Relaxed structures from a DFT study of vanadium (V, which isn't a vacancy) on Ca's site in CaF2 (Fm-3m)

They can include metastable forms and reference structures, such as a clean host or a free molecule. Learned potentials proposed many of the starting structures, and made any amorphous part.

A periodic cell (Ca19F40V, charge +3), relaxed in r2SCAN:
60
Lattice="-2.7192 5.4383 8.1575 8.1575 5.4383 2.7192 -8.1575 5.4383 -2.7192" pbc="T T T"
F -6.949 6.051 -1.477
F -4.245 4.07 -1.292
F -4.228 6.835 -1.318
Ca 0.003 5.437 0
Ca -2.74 8.079 -0.002
Ca -2.752 2.807 0.057
Ca -5.348 5.454 0.15
F -0.851 1.606 0.837
F 0.828 9.268 0.874
F -6.8 6.845 1.245
F -1.265 10.259 1.186
F 1.421 3.964 1.352
F -1.361 4.165 1.444
F 1.443 6.714 1.365
F -1.349 6.913 1.421
F -3.969 9.475 1.361
F -4.043 4.096 1.476
F -4.035 6.785 1.454
Ca -0.004 2.806 2.744
Ca 2.851 5.411 2.689
Ca -5.442 8.158 2.724
Ca 0.06 8.066 2.767
Ca -2.864 10.865 2.816
Ca -2.685 5.47 2.857
F -1.397 9.482 3.928
F -1.421 12.251 3.914
F 1.45 4.098 4.043
F 1.368 9.512 3.956
F 1.478 6.783 4.053
F 4.21 6.808 4.087
F -6.911 9.476 4.085
F -4.169 9.533 4.122
F -4.193 12.223 4.114
F -1.32 4.047 4.23
F -4.077 6.845 4.191
F -1.296 6.811 4.246
F -9.625 10.219 4.234
Ca -0.033 10.91 5.305
Ca 0.144 5.432 5.355
Ca -2.715 8.239 5.42
Ca 2.721 8.158 5.441
Ca -2.776 13.511 5.401
Ca -5.568 10.847 5.474
F 1.327 9.535 6.684
F -1.355 9.6 6.717
F 1.315 12.221 6.71
F -1.372 12.351 6.741
F 1.239 6.809 6.798
F -4.137 9.403 6.81
F -4.161 12.152 6.8
F -3.907 6.079 6.893
F 4.072 9.512 6.923
F -1.816 7.013 7.287
F -3.588 14.724 7.272
Ca 2.632 10.892 8.014
V -2.718 5.434 8.149
Ca 0.038 8.248 8.103
Ca 0.018 13.517 8.164
F 1.523 9.51 9.456
F 1.511 12.274 9.48

A periodic cell (Ca19F40V, charge +1, atomic moments summing to 1.9 μB), relaxed in r2SCAN:
60
Lattice="-2.7192 5.4383 8.1575 8.1575 5.4383 2.7192 -8.1575 5.4383 -2.7192" pbc="T T T"
F -6.931 6.664 -1.501
F -4.125 4.07 -1.347
F -4.128 6.808 -1.347
Ca -2.715 2.719 0.012
Ca -5.436 5.438 0
Ca 0.001 5.439 0.001
Ca -2.716 8.159 0.008
F 1.232 9.642 1.231
F -1.222 9.653 1.223
F -6.793 6.804 1.304
F -4.071 4.082 1.379
F -1.354 4.057 1.385
F 1.382 4.05 1.355
F -4.071 6.795 1.381
F -1.353 6.828 1.382
F 1.385 6.823 1.356
F -4.024 9.512 1.365
Ca 0.008 2.718 2.717
Ca -2.721 5.441 2.749
Ca 2.748 5.438 2.722
Ca -5.437 8.158 2.72
Ca 0.013 8.161 2.715
Ca -2.717 10.878 2.721
F 6.933 6.676 3.951
F -1.371 9.507 4.029
F 1.365 9.514 4.029
F -1.372 12.247 4.033
F -1.346 4.069 4.131
F 1.38 4.083 4.073
F -4.082 6.804 4.135
F -1.345 6.809 4.126
F 1.38 6.797 4.073
F 4.131 6.802 4.084
F -6.851 9.513 4.075
F -4.097 9.522 4.086
F -4.097 12.235 4.087
F -9.653 9.652 4.218
Ca 0 5.441 5.439
Ca -2.726 8.156 5.442
Ca 2.721 8.159 5.439
Ca -5.466 10.876 5.437
Ca 0.004 10.878 5.41
Ca -2.731 13.6 5.444
F 1.31 6.803 6.794
F -4.1 9.488 6.804
F -1.364 9.495 6.775
F 1.354 9.521 6.78
F 4.075 9.513 6.848
F 1.354 12.234 6.778
F -4.102 12.259 6.804
F -1.364 12.266 6.777
F -3.945 6.664 6.938
F -1.49 6.677 6.925
Ca -0.002 8.157 8.147
Ca -0.001 13.597 8.15
V -2.718 5.439 8.156
Ca 2.721 10.876 8.16
F 1.406 9.508 9.506
F 1.411 12.247 9.506
F 4.205 9.639 9.647

A periodic cell (Ca19F40V, charge -1, atomic moments summing to 3.3 μB), relaxed in r2SCAN:
60
Lattice="-2.7192 5.4383 8.1575 8.1575 5.4383 2.7192 -8.1575 5.4383 -2.7192" pbc="T T T"
F -6.686 6.888 -1.268
Ca -2.727 2.733 0.039
Ca -5.458 5.439 -0.021
Ca -2.727 8.143 0.039
F -1.363 4.112 1.35
F -1.363 6.765 1.35
F -4.088 4.085 1.371
F 1.348 4.103 1.353
F 4.066 4.087 1.374
F -6.806 6.79 1.404
F -4.088 6.791 1.371
F 1.348 6.773 1.354
F 4.067 6.788 1.373
F -1.465 9.422 1.442
F -4.133 9.519 1.353
F 1.473 9.427 1.452
Ca 0 2.673 2.677
Ca -2.718 5.438 2.747
Ca 2.699 5.438 2.716
Ca -5.454 8.162 2.71
Ca 0.001 8.203 2.677
Ca -2.695 10.876 2.676
F -1.344 4.05 4.044
F -1.343 6.825 4.044
F 1.342 4.074 4.067
F -4.105 6.82 4.059
F 1.342 6.802 4.067
F 4.024 6.795 4.072
F -9.423 9.43 4.068
F -6.778 9.524 4.071
F -4.069 9.519 4.063
F -1.351 9.535 4.11
F 1.352 9.525 4.124
F -4.069 12.233 4.063
F -1.351 12.217 4.111
F 6.691 6.893 4.161
Ca 0.011 5.438 5.399
Ca -2.708 8.18 5.407
Ca 2.704 8.152 5.43
Ca -5.418 10.876 5.434
Ca -2.709 13.572 5.408
Ca -0.002 10.876 5.46
F 1.379 6.79 6.791
F -4.166 6.89 6.792
F -1.265 6.884 6.787
F -6.742 9.524 6.792
F -4.054 9.525 6.784
F -1.352 9.523 6.811
F 1.36 9.515 6.82
F 4.053 9.494 6.779
F -6.743 12.228 6.792
F -4.054 12.227 6.784
F -1.352 12.23 6.811
F 1.36 12.237 6.82
V -2.718 5.438 7.117
Ca 2.706 10.876 8.144
Ca 0.012 8.154 8.2
Ca -2.721 10.876 8.154
Ca 0.012 13.599 8.2
F 3.991 9.424 9.511

A periodic cell (Ca19F40V, charge -3, atomic moments summing to 3.2 μB), relaxed in r2SCAN:
60
Lattice="-2.7192 5.4383 8.1575 8.1575 5.4383 2.7192 -8.1575 5.4383 -2.7192" pbc="T T T"
F -4.045 4.094 -1.328
F -6.83 6.874 -1.285
F -4.057 6.856 -1.314
Ca -2.722 2.695 0.002
Ca -5.451 5.441 -0.039
Ca -2.715 8.222 0.034
Ca -0.039 5.438 0.057
F -4.115 4.097 1.34
F -1.423 4.111 1.342
F -6.774 6.746 1.33
F -4.124 6.838 1.345
F 1.279 4.088 1.381
F 3.945 4.123 1.406
F -1.412 6.788 1.393
F 1.292 6.819 1.417
F 4.003 6.828 1.381
F -4.156 9.558 1.377
F -1.506 9.439 1.519
F 1.314 9.483 1.561
Ca -2.786 5.482 2.715
Ca 2.657 5.505 2.717
Ca -5.558 8.188 2.708
Ca -2.74 10.906 2.72
Ca -0.075 2.709 2.827
Ca -0.058 8.174 2.777
F -8.268 8.307 2.864
F -1.471 4.159 3.946
F 1.38 4.147 3.992
F -4.104 6.863 4.023
F -1.404 6.811 4.095
F 1.313 6.835 4.13
F 4.006 6.83 4.092
F -6.57 9.61 4.13
F -4.019 9.552 4.089
F -1.453 12.17 4.101
F -4.107 12.284 4.095
F 6.684 6.904 4.184
F -1.339 9.536 4.175
F 1.349 9.548 4.17
V -9.992 10.722 5.306
Ca -0.06 5.287 5.529
Ca -2.758 8.166 5.456
Ca 2.684 8.184 5.485
Ca -5.418 10.958 5.478
Ca -0.026 10.988 5.492
Ca -2.575 13.728 5.597
F -4.204 6.907 6.716
F 4.022 9.587 6.731
F 1.352 6.855 6.822
F -1.396 6.957 6.78
F -1.382 9.541 6.838
F 1.311 9.536 6.85
F -4.085 9.557 6.813
F -1.412 12.121 6.932
F -4.068 12.211 6.862
F 1.438 12.185 6.859
Ca -0.029 13.698 8.008
Ca -0.039 8.161 8.187
Ca 2.725 10.892 8.202
F 3.779 9.317 9.32

A periodic cell (Ca19F40V, charge -2, atomic moments summing to 2.8 μB), relaxed in r2SCAN:
60
Lattice="-2.7192 5.4383 8.1575 8.1575 5.4383 2.7192 -8.1575 5.4383 -2.7192" pbc="T T T"
F -6.623 6.904 -1.231
Ca -5.425 5.438 -0.001
Ca -2.728 2.745 0.055
Ca -2.728 8.132 0.055
F -1.363 4.117 1.333
F 1.35 4.107 1.341
F -1.363 6.759 1.333
F 1.35 6.769 1.341
F -4.096 4.081 1.366
F 4.077 4.088 1.38
F -6.815 6.783 1.41
F -4.095 6.795 1.366
F 4.077 6.788 1.379
F -4.144 9.528 1.35
F -1.498 9.41 1.486
F 1.535 9.409 1.488
Ca 0.017 2.653 2.652
Ca 2.698 5.438 2.701
Ca -5.488 8.191 2.688
Ca 0.017 8.223 2.653
Ca -2.703 10.877 2.71
Ca -2.72 5.438 2.86
F -1.281 3.975 3.958
F 1.333 4.084 4.048
F 1.334 6.792 4.048
F -4.177 6.89 3.981
F -1.28 6.901 3.958
F 4.013 6.786 4.069
F -9.405 9.412 4.128
F -6.788 9.53 4.062
F -4.074 9.521 4.06
F -1.355 9.538 4.131
F 1.342 9.531 4.13
F -4.075 12.231 4.06
F -1.354 12.214 4.131
F 6.657 6.906 4.205
Ca -0.106 5.438 5.384
Ca -2.712 8.079 5.402
Ca 2.669 8.123 5.407
Ca -5.409 10.876 5.418
Ca -2.712 13.673 5.402
Ca -0.014 10.876 5.478
F 3.981 9.424 6.7
F 1.369 6.784 6.782
F -1.249 6.902 6.846
F -6.72 9.528 6.786
F -4.05 9.521 6.766
F -1.355 9.518 6.815
F 1.356 9.518 6.823
F -6.72 12.225 6.786
F -4.05 12.232 6.767
F -1.355 12.235 6.816
F 1.356 12.235 6.823
F -4.179 6.904 6.855
V -2.713 5.438 7.103
Ca -2.733 10.876 8.137
Ca 2.811 10.876 8.135
Ca 0.034 8.168 8.201
Ca 0.035 13.584 8.202
F 3.979 9.412 9.575

A periodic cell (Ca19F40V, charge -2, atomic moments summing to 3.6 μB), relaxed in r2SCAN:
60
Lattice="-2.7192 5.4383 8.1575 8.1575 5.4383 2.7192 -8.1575 5.4383 -2.7192" pbc="T T T"
F -4.044 6.824 -1.334
F -6.72 6.892 -1.248
Ca -2.74 2.722 0.007
Ca -0.047 5.425 0.033
Ca -5.469 5.454 -0.002
Ca -2.74 8.183 0.054
F -1.418 4.104 1.29
F -4.117 4.093 1.373
F 1.315 4.106 1.367
F 4.026 4.111 1.393
F -6.811 6.793 1.408
F -4.129 6.842 1.376
F -1.403 6.781 1.372
F 1.31 6.782 1.379
F 4.039 6.835 1.36
F -4.147 9.555 1.365
F -1.471 9.433 1.48
F 1.507 9.38 1.577
Ca -0.032 2.685 2.713
Ca -2.784 5.476 2.716
Ca 2.677 5.482 2.71
Ca -5.518 8.207 2.738
Ca -0.014 8.195 2.728
Ca -2.713 10.891 2.692
F -8.533 8.559 3.099
F -1.434 4.117 3.851
F 1.361 4.112 4.024
F -4.125 6.844 4.069
F -1.379 6.826 4.064
F 1.318 6.808 4.11
F 4.009 6.821 4.079
F 6.685 6.889 4.146
F -4.026 9.538 4.071
F -1.344 9.54 4.141
F -6.636 9.641 4.146
F -1.387 12.189 4.084
F -4.061 12.276 4.084
F 1.336 9.547 4.186
Ca -0.048 5.352 5.435
Ca -2.711 8.172 5.426
Ca -2.617 13.645 5.449
Ca 2.684 8.169 5.466
Ca -5.389 10.943 5.47
Ca -0.024 10.928 5.495
F -4.107 6.833 6.798
F 1.36 6.839 6.824
F -1.306 6.9 6.809
F -4.067 9.526 6.77
F -1.373 9.495 6.829
F 4.02 9.533 6.802
F -6.748 9.565 6.807
F -4.07 12.28 6.822
F 1.331 9.544 6.856
F -1.435 12.101 6.89
F 1.376 12.239 6.858
V -2.58 5.289 7.254
Ca -0.078 13.693 8.085
Ca -0.019 8.16 8.21
Ca 2.697 10.897 8.174
F 3.929 9.492 9.547

A periodic cell (Ca19F40V, atomic moments summing to 2.8 μB), relaxed in r2SCAN:
60
Lattice="-2.7192 5.4383 8.1575 8.1575 5.4383 2.7192 -8.1575 5.4383 -2.7192" pbc="T T T"
F -4.088 4.067 -1.358
F -6.633 6.977 -1.192
V 0 0 0
Ca -2.686 2.68 0.001
Ca 0.001 5.439 0.001
Ca -5.417 5.466 0.009
Ca -2.722 8.142 -0.021
F -1.295 9.574 1.182
F -4.06 4.066 1.334
F 1.304 9.717 1.303
F -1.363 4.064 1.374
F 4.019 4.091 1.382
F 1.339 4.172 1.364
F -6.803 6.8 1.43
F -4.074 6.8 1.381
F -1.354 6.817 1.38
F 1.362 6.884 1.356
F -4.051 9.514 1.37
Ca 0.03 2.741 2.742
Ca -2.712 5.436 2.723
Ca 2.721 5.463 2.729
Ca -5.435 8.159 2.738
Ca 0.005 8.203 2.689
Ca -2.684 10.87 2.685
F 6.983 6.742 4.02
F -1.369 9.506 4.034
F -1.367 12.233 4.043
F -1.35 4.083 4.116
F 1.377 4.103 4.104
F -4.081 6.794 4.108
F -1.348 6.811 4.125
F 1.352 6.809 4.071
F 4.134 6.795 4.081
F -6.851 9.522 4.078
F -4.069 9.506 4.088
F 1.364 9.523 4.051
F -9.7 9.574 4.139
F -4.094 12.214 4.055
Ca 2.718 8.158 5.42
Ca -5.438 10.855 5.43
Ca -0.005 10.88 5.436
Ca -2.748 13.576 5.417
Ca -0.034 5.448 5.474
Ca -2.721 8.113 5.47
F 4.086 9.517 6.729
F 1.334 6.803 6.788
F -4.08 9.432 6.802
F -1.364 9.5 6.779
F 1.358 9.517 6.778
F -4.056 12.144 6.795
F -6.736 12.225 6.777
F -1.354 12.253 6.785
F 1.343 12.251 6.825
F -4.022 6.6 6.856
F -1.423 6.742 6.979
Ca 2.699 10.85 8.15
Ca 0.006 8.175 8.179
Ca -0.032 13.637 8.159
F 3.916 9.34 9.351
F 1.372 12.25 9.516

A periodic cell (Ca19F40V, charge +2, atomic moments summing to 1 μB), relaxed in r2SCAN:
60
Lattice="-2.7192 5.4383 8.1575 8.1575 5.4383 2.7192 -8.1575 5.4383 -2.7192" pbc="T T T"
F -6.869 6.247 -1.432
F -4.212 4.085 -1.313
F -4.141 6.851 -1.316
Ca -2.736 2.761 0.035
Ca 0.004 5.441 0.003
Ca -2.7 8.147 0.021
Ca -5.355 5.468 0.108
F -0.909 1.552 0.902
F 0.905 9.362 0.973
F -1.321 10.116 1.238
F -6.786 6.837 1.305
F 1.42 3.981 1.352
F -4.042 4.08 1.448
F -1.35 4.152 1.422
F 1.417 6.74 1.361
F -4.029 6.793 1.426
F -1.344 6.911 1.42
F -4.022 9.484 1.374
Ca 0.022 2.747 2.714
Ca 2.819 5.424 2.696
Ca -5.434 8.162 2.723
Ca -2.69 5.463 2.817
Ca 0.035 8.116 2.757
Ca -2.825 10.853 2.804
F -1.399 12.237 3.942
F 1.423 4.095 4.039
F -1.391 9.474 4.002
F 1.375 9.525 3.98
F -4.087 6.837 4.141
F 1.452 6.802 4.055
F 4.194 6.8 4.095
F -6.844 9.485 4.073
F -4.135 9.53 4.129
F -4.16 12.239 4.115
F -1.321 4.037 4.164
F -1.313 6.797 4.22
F -9.533 10.078 4.217
Ca 0.108 5.419 5.369
Ca 2.724 8.165 5.447
Ca -0.026 10.9 5.35
Ca -2.745 13.556 5.417
Ca -2.732 8.183 5.45
Ca -5.526 10.86 5.473
F 1.325 9.518 6.72
F -1.362 9.584 6.747
F 1.315 12.233 6.739
F -1.368 12.345 6.748
F 1.258 6.797 6.794
F -4.131 9.412 6.813
F -4.128 12.175 6.808
F -3.978 6.219 6.86
F 4.071 9.525 6.913
F -1.771 6.963 7.222
F -3.6 14.779 7.226
Ca 0.022 8.19 8.135
Ca 2.638 10.905 8.053
Ca -0.016 13.59 8.144
V -2.707 5.447 8.159
F 1.5 9.525 9.479
F 1.435 12.29 9.483

A periodic cell (Ca19F40V, charge -5, atomic moments summing to 3.1 μB), relaxed in r2SCAN:
60
Lattice="-2.7192 5.4383 8.1575 8.1575 5.4383 2.7192 -8.1575 5.4383 -2.7192" pbc="T T T"
F -4.079 6.792 -1.243
F -6.741 6.895 -1.191
Ca -2.549 8.355 -0.124
Ca -2.726 2.733 -0.006
Ca -5.416 5.464 0.031
Ca 0.001 5.415 0.087
F -4.068 4.121 1.322
F -1.408 4.119 1.325
F 1.279 4.074 1.435
F -6.741 6.791 1.4
F -1.341 6.778 1.374
F -4.099 6.889 1.392
F 4.031 6.864 1.407
F -4.18 9.611 1.422
F 3.868 4.15 1.47
F 1.303 6.74 1.456
F -1.607 9.249 1.786
F 1.647 9.259 1.759
Ca -2.739 5.565 2.692
Ca -2.713 10.922 2.675
Ca -0.017 2.709 2.84
Ca 2.701 5.546 2.777
Ca -5.507 8.221 2.766
Ca 0.032 8.178 2.816
F -8.243 8.308 2.88
F -1.453 4.134 3.891
F 1.378 4.19 4.039
F -4.031 12.237 3.999
F -1.325 6.827 4.099
F -4.035 6.947 4.051
F 4.027 6.902 4.117
F -3.979 9.601 4.111
F -1.409 12.165 4.094
F 1.37 6.877 4.176
F 6.721 6.958 4.204
F -6.57 9.662 4.161
F -1.242 9.558 4.282
F 1.391 9.614 4.268
Ca -2.691 8.217 5.45
Ca -5.383 11.08 5.487
Ca -0.138 5.265 5.553
Ca 2.663 8.216 5.619
Ca 0.008 11.063 5.553
Ca -2.712 13.767 5.571
F 4.038 9.708 6.599
F 1.264 6.792 6.799
F -4.095 6.984 6.766
F -1.371 6.971 6.828
F -6.685 9.6 6.785
F -4.057 9.577 6.793
F 1.206 9.598 6.846
F -1.384 9.543 6.912
F -3.961 12.167 6.896
F 1.506 12.225 6.932
F -1.377 12.143 6.976
V -2.726 5.306 7.346
Ca -0.094 13.782 8.037
Ca 0.014 8.142 8.246
F 2.865 8.32 8.277
Ca 2.783 10.732 8.298

A periodic cell (Ca19F40V, charge -4, atomic moments summing to 3.5 μB), relaxed in r2SCAN:
60
Lattice="-2.7192 5.4383 8.1575 8.1575 5.4383 2.7192 -8.1575 5.4383 -2.7192" pbc="T T T"
F -4.052 6.798 -1.256
F -6.746 6.89 -1.226
Ca -2.527 8.301 -0.121
Ca -2.745 2.74 0
Ca -5.431 5.489 0.024
Ca 0.015 5.397 0.081
F -1.387 4.093 1.323
F -4.068 4.153 1.296
F 1.323 4.081 1.432
F -6.771 6.824 1.419
F -1.344 6.771 1.353
F -4.086 6.93 1.373
F 4.031 6.852 1.395
F 3.947 4.175 1.514
F 1.306 6.755 1.462
F -4.193 9.645 1.452
F -1.604 9.285 1.729
F 1.623 9.304 1.731
Ca -2.74 5.563 2.679
Ca -2.711 10.908 2.707
Ca -0.033 2.709 2.79
Ca 2.683 5.533 2.788
Ca -5.493 8.239 2.769
Ca 0.018 8.194 2.785
F -8.451 8.439 3.021
F -1.45 4.148 3.872
F -4.042 12.241 4.014
F 1.337 4.16 4.056
F -1.343 6.84 4.087
F -4.058 6.918 4.065
F 4.012 6.911 4.112
F -4.001 9.581 4.136
F -6.623 9.672 4.149
F -1.389 12.182 4.095
F 1.324 6.849 4.192
F 6.716 6.9 4.166
F -1.282 9.565 4.253
F 1.378 9.607 4.258
Ca -0.145 5.305 5.534
Ca -2.691 8.186 5.465
Ca -5.383 11.026 5.487
Ca -2.707 13.684 5.47
Ca 2.669 8.211 5.576
Ca 0.01 11.017 5.55
F 4.045 9.692 6.566
F 1.311 6.824 6.838
F -1.324 6.94 6.845
F -4.118 6.954 6.795
F -4.058 9.539 6.806
F -6.705 9.586 6.772
F -1.364 9.501 6.895
F 1.257 9.601 6.872
F -3.934 12.121 6.866
F 1.48 12.248 6.911
F -1.344 12.087 6.993
V -2.734 5.35 7.382
Ca -0.088 13.723 8.084
Ca 0.049 8.168 8.264
Ca 2.817 10.773 8.253
F 3.02 8.441 8.406

A periodic cell (Ca19F40V, charge +2, atomic moments summing to 1 μB), relaxed in r2SCAN:
60
Lattice="-2.7192 5.4383 8.1575 8.1575 5.4383 2.7192 -8.1575 5.4383 -2.7192" pbc="T T T"
F -6.896 6.636 -1.453
F -4.18 4.136 -1.35
F -4.124 6.871 -1.324
Ca -2.761 2.84 -0.052
Ca 0.01 5.51 0.02
Ca -5.374 5.495 0.085
Ca -2.733 8.184 0.07
V 0.141 10.784 0.157
F -6.792 6.84 1.313
F -1.108 9.596 1.264
F 1.277 9.743 1.254
F -1.334 4.018 1.397
F -4.067 4.145 1.436
F 1.422 4.115 1.376
F -1.366 6.824 1.438
F 3.983 6.827 1.377
F -4.059 6.851 1.369
F 1.333 6.909 1.368
F -4.012 9.566 1.371
Ca 0.064 2.796 2.733
Ca 2.773 5.495 2.746
Ca -5.434 8.2 2.727
Ca -2.764 10.904 2.735
Ca -2.699 5.46 2.781
Ca -0.002 8.117 2.817
F 7.021 6.539 3.611
F -1.357 12.287 3.911
F -4.043 6.841 3.988
F 1.374 9.533 4.017
F -1.387 9.563 4.017
F 1.395 4.125 4.083
F 1.418 6.809 4.12
F 4.197 6.882 4.102
F -6.877 9.562 4.092
F -4.144 9.599 4.077
F -4.114 12.268 4.098
F -1.31 4.101 4.156
F -1.335 6.85 4.244
F -9.696 9.571 4.333
Ca 0.031 5.454 5.438
Ca -2.807 8.274 5.412
Ca 0.009 10.888 5.393
Ca -2.674 13.578 5.382
Ca 2.733 8.213 5.47
Ca -5.498 10.954 5.451
F -4.385 7.224 6.516
F -1.345 12.244 6.734
F 1.346 12.289 6.749
F 1.212 6.865 6.82
F -1.354 9.456 6.79
F 1.371 9.591 6.775
F -4.107 9.79 6.834
F -4.066 12.521 6.832
F -1.846 6.532 7.042
F 4.095 9.551 6.955
Ca 2.707 11.035 8.127
Ca 0.036 13.567 8.143
Ca 0.067 8.29 8.193
F 1.511 9.564 9.515
F 4.292 10.197 9.838

A periodic cell (Ca19F40V, charge -4, atomic moments summing to 3.6 μB), relaxed in r2SCAN:
60
Lattice="-2.7192 5.4383 8.1575 8.1575 5.4383 2.7192 -8.1575 5.4383 -2.7192" pbc="T T T"
F -4.048 6.748 -1.333
F -6.751 6.896 -1.272
Ca -5.465 5.276 -0.061
Ca -2.82 2.667 0.05
Ca -2.777 8.121 0.079
F -1.404 4.032 1.326
F 1.242 6.64 1.339
F -1.44 6.67 1.34
F -4.173 6.783 1.344
F -4.025 4.143 1.419
F 1.259 4.055 1.372
F 4.081 6.605 1.363
F -6.85 6.778 1.385
F -4.214 9.566 1.417
F 3.883 3.987 1.532
F -1.681 9.26 1.662
F 2.504 8.372 2.538
Ca 0.117 8.248 2.629
Ca -0.055 2.641 2.695
Ca -5.517 8.184 2.677
Ca 2.623 5.474 2.756
Ca -2.72 10.874 2.795
Ca -2.713 5.443 2.863
F -4.158 6.898 3.941
F -1.297 3.999 3.991
F -1.285 6.946 3.969
F -6.752 9.564 4.001
F 1.276 4.05 4.051
F 4.033 6.752 4.141
F -4.092 9.501 4.087
F -4.112 12.242 4.071
F 1.269 6.708 4.184
F 6.673 6.809 4.165
F -1.402 9.59 4.241
F -1.41 12.273 4.179
F 1.254 9.588 4.272
F -2.725 5.415 5.371
Ca -2.727 8.049 5.445
Ca 2.661 8.148 5.365
Ca -5.426 10.909 5.399
Ca -0.208 5.426 5.537
Ca -0.047 10.93 5.531
V -9.984 10.637 5.573
Ca -2.735 13.857 5.632
F 3.971 9.433 6.682
F -6.558 9.501 6.729
F -3.986 9.576 6.733
F 1.353 6.867 6.81
F -4.257 7.021 6.752
F -4.079 12.231 6.794
F -1.364 12.235 6.847
F 1.362 12.28 6.837
F -1.343 6.932 6.892
F -1.324 9.531 6.871
F 1.359 9.579 6.925
Ca -2.777 10.853 8.137
Ca 0.02 8.169 8.223
Ca 2.887 10.923 8.152
Ca 0.001 13.591 8.317
F 3.702 9.362 9.459

A periodic cell (Ca38F78V, charge +3), relaxed in r2SCAN:
117
Lattice="-8.1575 5.4383 8.1575 -8.1575 -8.1575 5.4383 8.1575 5.4383 8.1575" pbc="T T T"
F -1.261 -0.617 1.211
Ca -2.848 -0.002 2.852
F -1.385 1.38 3.939
F -1.371 -1.375 3.972
F 1.36 1.385 3.951
F -4.05 -4.054 4.068
F -4.114 -1.366 4.111
F -4.123 1.372 4.122
Ca -5.379 -5.341 5.41
Ca -0.006 -0.005 5.398
Ca -2.73 2.733 5.441
Ca 2.712 2.729 5.42
Ca -2.704 -2.717 5.466
Ca -5.472 -0.015 5.46
F -1.358 1.364 6.717
F 1.344 1.365 6.719
F -6.801 -4.195 6.788
F -4.075 -4.062 6.787
F -6.824 -1.359 6.798
F -4.082 -1.356 6.795
F -1.343 -1.359 6.795
F -4.082 1.353 6.806
F -6.804 1.479 6.805
F -4.193 4.064 6.791
F -1.404 4.098 6.799
F 1.409 4.095 6.791
F 4.208 4.075 6.773
Ca -5.469 -2.7 8.136
Ca -2.709 0.007 8.121
Ca -0.006 2.747 8.11
Ca -8.185 -5.332 8.215
Ca -8.154 0.025 8.174
Ca -5.387 2.633 8.183
Ca -2.767 5.439 8.159
F -7.321 3.861 9.036
F -6.923 6.076 9.392
F -4.12 -4.085 9.47
F -9.518 -4.037 9.541
F -6.817 -4.046 9.524
F -9.513 -1.282 9.529
F -6.803 -1.336 9.522
F -4.107 -1.349 9.484
F -4.054 1.344 9.52
F -1.349 1.375 9.475
F 1.359 1.376 9.459
F -9.523 1.513 9.538
F -4.219 4.07 9.539
F -1.415 4.075 9.501
F 1.396 4.08 9.49
F 4.188 4.065 9.523
F -1.374 -1.341 9.602
F -6.765 1.37 9.571
Ca -2.843 -2.718 10.745
Ca 0.023 0.09 10.796
Ca -0.006 5.395 10.85
Ca -8.16 -2.674 10.905
Ca -10.872 0.029 10.886
Ca -5.43 -0.007 10.895
Ca -2.718 2.695 10.869
Ca 2.72 2.725 10.858
Ca -8.133 2.619 10.964
Ca -5.316 5.442 11.005
F -6.78 4.076 12.132
F -12.364 -1.348 12.22
F -3.954 -1.343 12.228
F -1.366 1.21 12.215
F 1.388 1.349 12.187
F -1.359 4.003 12.23
F 1.351 4.056 12.227
F -1.366 6.756 12.21
F 1.338 6.766 12.229
F -1.212 -2.066 12.329
F -9.567 -1.355 12.254
F -6.757 -1.359 12.261
F -9.503 1.343 12.285
F -6.791 1.342 12.294
F -4.091 1.372 12.25
F -4.055 4.052 12.264
F -4.048 6.8 12.274
F -15.058 -3.388 12.379
F 0.895 -1.163 12.712
Ca -0.03 8.053 13.533
Ca -5.393 -2.714 13.593
Ca -8.159 -0.027 13.645
Ca -2.778 0.092 13.622
Ca -5.453 2.712 13.638
Ca 0.001 2.697 13.58
Ca -2.701 5.399 13.606
F -0.844 -1.127 14.43
F -4.101 6.795 14.946
F -1.388 6.793 14.938
F -9.562 -1.375 14.957
F -6.748 -1.377 14.963
F -3.952 -1.351 14.984
F -12.356 -1.338 14.964
F -9.515 1.359 15.032
F -6.814 1.359 15.035
F -4.099 1.367 14.972
F -1.389 1.367 14.978
F -6.82 4.083 14.954
F -4.086 4.08 14.96
F -1.334 4.08 14.956
F -0.865 9.31 15.436
Ca -10.889 -0.011 16.313
Ca -5.451 -0.002 16.335
Ca -2.701 2.763 16.311
Ca -5.454 5.445 16.281
Ca -2.774 8.074 16.29
Ca -8.158 2.726 16.353
F -4.049 1.362 17.646
F -4.053 4.11 17.653
F -4.091 6.79 17.662
F -9.539 1.344 17.806
F -6.794 1.335 17.803
F -6.784 4.083 17.786
Ca -5.32 2.724 18.912
V -8.154 2.72 21.744
